Hexagonal Ta6As5P from first principles

This crystal was derived from MoP (P-6m2) by replacing 83.3% of the P by As in an ordered pattern, then replacing Mo by Ta.

Method
Structure relaxed by r2SCAN in our DFT code. Relaxed separately: the hybrid HSE06 (our DFT code) and PBEsol (our DFT code).

Computing times, on virtual CPUs of a shared AMD EPYC server
Method | k-points | One run
r2SCAN (our DFT code) | 7×7×5 | 68 s on 1 CPU
r2SCAN (VASP) | 7×7×5 | not given
PBEsol (our DFT code) | 7×7×5 | 39 s on 1 CPU
SCAN (VASP) | 7×7×5 | not given
MS0 (VASP) | 7×7×5 | not given
HSE06 (our DFT code) | 7×7×5 | 2.4 min on 8 CPUs
One run is the wall time to compute the 12-atom cell from scratch, at fixed geometry with those k-points, plus any analysis of its bands, orbitals and charges, which differs between methods.

The formation energy's elemental references include orthorhombic P. HSE06 tends to make a metal's bands too wide and its moments too large, so a GGA is often nearer to measurement. The density of states is a broadened average over interpolated bands, and can be 20% or more from the value at the Fermi level itself.

Structure
data_Ta6As5P
_symmetry_space_group_name_H-M 'P-62m'
_symmetry_Int_Tables_number 189
_cell_length_a 5.881
_cell_length_b 5.881
_cell_length_c 6.849
_cell_angle_alpha 90
_cell_angle_beta 90
_cell_angle_gamma 120
loop_
_atom_site_label
_atom_site_fract_x
_atom_site_fract_y
_atom_site_fract_z
As1 0.3333 0.6667 0.5
As2 0.3333 0.6667 0
As3 0 0 0.5
P1 0 0 0
Ta1 0 0.6726 0.2465

Properties
Formation energy (eV/atom): r2SCAN gives −0.697, HSE06 gives −0.787, PBEsol gives −0.673
Volume per atom (Å³): r2SCAN gives 17.10, HSE06 gives 16.92, PBEsol gives 16.75
Bulk modulus (GPa): HSE06 gives 196
Density of states within 0.4 eV of E_F (states/eV per atom): r2SCAN gives 0.16, HSE06 gives 0.12, PBEsol gives 0.18
Shear modulus (GPa): HSE06 gives 123
Debye temperature from elasticity (K): HSE06 gives 409

It has no band gap in r2SCAN, and the states at the Fermi level are mainly Ta d. It has none in HSE06 either.

Stability
At 0 K, r2SCAN finds no imaginary vibration at the zone centre.